Relaxed structures: Cs3Bi

In Cs3Bi, every Cs atom was replaced by Li, Na, K or Rb. Each began in the structure of Cs3Bi, and the atoms and the lattice relaxed within its symmetry.

Cs3Bi (P63/mmc), unstable to distortion according to a learned potential, relaxed in PBE (SIESTA):
{"group": "P6_3/mmc", "cell": {"a": 8.756, "c": 6.551}, "sites": [["Bi", "2d", "1/3", "2/3", 0.75], ["Cs", "6h", 0.1829, 0.3659, 0.25]]}

Li3Bi (P63/mmc), relaxed in r2SCAN (VASP):
{"group": "P6_3/mmc", "cell": {"a": 6.135, "c": 4.873}, "sites": [["Bi", "2d", "1/3", "2/3", 0.75], ["Li", "6h", 0.1808, 0.3617, 0.25]]}

Li3Bi (P63/mmc), relaxed in PBEsol (VASP):
{"group": "P6_3/mmc", "cell": {"a": 6.067, "c": 4.834}, "sites": [["Bi", "2d", "1/3", "2/3", 0.75], ["Li", "6h", 0.1772, 0.3544, 0.25]]}

Li3Bi (P63/mmc), relaxed in PBE (SIESTA):
{"group": "P6_3/mmc", "cell": {"a": 6.157, "c": 4.898}, "sites": [["Bi", "2d", "1/3", "2/3", 0.75], ["Li", "6h", 0.1757, 0.3514, 0.25]]}

Na3Bi (P63/mmc), relaxed in r2SCAN (VASP):
{"group": "P6_3/mmc", "cell": {"a": 6.951, "c": 5.6}, "sites": [["Bi", "2d", "1/3", "2/3", 0.75], ["Na", "6h", 0.1826, 0.3651, 0.25]]}

Na3Bi (P63/mmc), relaxed in PBEsol (VASP):
{"group": "P6_3/mmc", "cell": {"a": 6.918, "c": 5.598}, "sites": [["Bi", "2d", "1/3", "2/3", 0.75], ["Na", "6h", 0.181, 0.362, 0.25]]}

Na3Bi (P63/mmc), relaxed in PBE (SIESTA):
{"group": "P6_3/mmc", "cell": {"a": 7.005, "c": 5.665}, "sites": [["Bi", "2d", "1/3", "2/3", 0.75], ["Na", "6h", 0.1803, 0.3607, 0.25]]}

K3Bi (P63/mmc), unstable to distortion according to a learned potential, relaxed in r2SCAN (VASP):
{"group": "P6_3/mmc", "cell": {"a": 7.963, "c": 6.288}, "sites": [["Bi", "2d", "1/3", "2/3", 0.75], ["K", "6h", 0.1868, 0.3736, 0.25]]}

K3Bi (P63/mmc), unstable to distortion according to a learned potential, relaxed in PBEsol (VASP):
{"group": "P6_3/mmc", "cell": {"a": 7.906, "c": 6.22}, "sites": [["Bi", "2d", "1/3", "2/3", 0.75], ["K", "6h", 0.1855, 0.3709, 0.25]]}

K3Bi (P63/mmc), unstable to distortion according to a learned potential, relaxed in PBE (SIESTA):
{"group": "P6_3/mmc", "cell": {"a": 7.968, "c": 6.318}, "sites": [["Bi", "2d", "1/3", "2/3", 0.75], ["K", "6h", 0.1841, 0.3682, 0.25]]}

Rb3Bi (P63/mmc), unstable to distortion according to a learned potential, relaxed in r2SCAN (VASP):
{"group": "P6_3/mmc", "cell": {"a": 8.399, "c": 6.483}, "sites": [["Bi", "2d", "1/3", "2/3", 0.75], ["Rb", "6h", 0.1866, 0.3732, 0.25]]}

Rb3Bi (P63/mmc), unstable to distortion according to a learned potential, relaxed in PBEsol (VASP):
{"group": "P6_3/mmc", "cell": {"a": 8.324, "c": 6.37}, "sites": [["Bi", "2d", "1/3", "2/3", 0.75], ["Rb", "6h", 0.1855, 0.371, 0.25]]}

Rb3Bi (P63/mmc), unstable to distortion according to a learned potential, relaxed in PBE (SIESTA):
{"group": "P6_3/mmc", "cell": {"a": 8.352, "c": 6.509}, "sites": [["Bi", "2d", "1/3", "2/3", 0.75], ["Rb", "6h", 0.1837, 0.3674, 0.25]]}

Rb3Bi (P63/mmc), held on the lattice of Cs3Bi, relaxed in r2SCAN (VASP):
{"group": "P6_3/mmc", "cell": {"a": 8.841, "c": 6.497}, "sites": [["Bi", "2d", "1/3", "2/3", 0.75], ["Rb", "6h", 0.1903, 0.3806, 0.25]]}

Rb3Bi (P63/mmc), held on the lattice of Cs3Bi, relaxed in PBEsol (VASP):
{"group": "P6_3/mmc", "cell": {"a": 8.674, "c": 6.34}, "sites": [["Bi", "2d", "1/3", "2/3", 0.75], ["Rb", "6h", 0.1885, 0.3769, 0.25]]}

Rb3Bi (P63/mmc), held on the lattice of Cs3Bi, relaxed in PBE (SIESTA):
{"group": "P6_3/mmc", "cell": {"a": 8.755, "c": 6.552}, "sites": [["Bi", "2d", "1/3", "2/3", 0.75], ["Rb", "6h", 0.1867, 0.3733, 0.25]]}
